Computed properties of PbZrP2O8 (C2/m)

PbZrP2O8 was derived from BaZrP2O8 (C2/m) by replacing Ba by Pb.

The geometry is from HSE06 (VASP, 520 eV cutoff) under symmetry constraints. Values from r2SCAN (VASP) and the machine-learned potential SevenNet-0 follow a separate relaxation.

Computing times, on virtual CPUs of a shared Intel Xeon server
Method | k-points | One run
HSE06 (VASP) | 3×3×2 | 4.2 min on 8 CPUs
r2SCAN (VASP) | 6×6×3 | 5.4 min on 1 CPU
rMGGAC (VASP) | 6×6×3 | 2.6 min on 4 CPUs
rSCAN (VASP) | 6×6×3 | 7.5 min on 1 CPU
r2SCAN0 (VASP) | 3×3×2 | 2.8 min on 8 CPUs
HSE06+BSE (VASP) | 6×6×3 | 14 min on 16 CPUs
SevenNet-0 | n/a | under 1 s on 1 CPU
One run is the wall time to compute the 12-atom cell from scratch, at fixed geometry with those k-points, plus any analysis of its bands, orbitals and charges, which differs between methods. Semilocal runs correct the energies, forces and stresses of HSE06 (VASP) for a coarse k-mesh, and a single run's time leaves them out. The time of a method with +BSE in its name includes its semilocal bands and screening, but not the run whose gap it borrows.

A machine-learned potential finds that this structure, once disturbed, distorts and gains at least 13 meV per atom. Spin-orbit coupling is left out of the properties listed below, though the crystal holds Pb. The formation energy's elemental references include orthorhombic P. The HSE06 k-mesh is coarse, which can put its gap about 0.05 eV off.

The crystal is monoclinic (C2/m). Its primitive cell in fractional coordinates:
a, b, c = 5.011, 5.011, 7.615 Å; α, β, γ = 90.75°, 90.75°, 64.45°
O 0.2272 0.2272 0.5852
O 0.7728 0.7728 0.4148
O 0.2933 0.2933 0.9117
O 0.7067 0.7067 0.0883
O 0.7765 0.3062 0.3018
O 0.2235 0.6938 0.6982
O 0.6938 0.2235 0.6982
O 0.3062 0.7765 0.3018
P 0.3555 0.3555 0.7284
P 0.6445 0.6445 0.2716
Zr 0 0 0.5
Pb 0 0 0

Zr has 6 O at 2.02 to 2.10 Å; P has 4 O at 1.50 to 1.55 Å; Pb has 6 O at 2.59 to 2.72 Å.

At 0 K, SevenNet-0 finds a vibration that is very soft or unstable.

Property | HSE06 | r2SCAN | SevenNet-0
Band gap (eV) | 5.84 | 4.67 | n/a
Formation energy (eV/atom) | −2.625 | −2.708 | −2.475
Volume per atom (Å³) | 14.38 | 14.19 | 14.75
Bulk modulus (GPa) | n/a | n/a | 58
Harmonic-mean hole mass (m_e) | 1.44 | n/a | n/a

In HSE06 the gap is indirect. Excitons were added by the Bethe-Salpeter equation (HSE06+BSE, in VASP), on PBEsol bands moved rigidly to the gap of HSE06. In tests, such excitons' binding energies lay up to 35% above those of published calculations. The ions are held still. In a polar crystal their screening weakens the real binding, at times severalfold if it is well under 1 eV. The equation's k-mesh and limited bands can put its refractive index 5% off, or 10% near the absorption edge. HSE06's gap is often 1 to 3 eV too narrow in a wide-gap crystal, and about 1 eV in a thin film, which puts the excitons too low by as much, and an index up to 15% too high. In HSE06+BSE, the lowest direct exciton's binding energy is 1.02 eV, the lowest bright exciton's energy is 5.03 eV and the mean refractive index at 589 nm is 1.94. The binding energy counts from the smallest direct gap, and that exciton is dark or weak.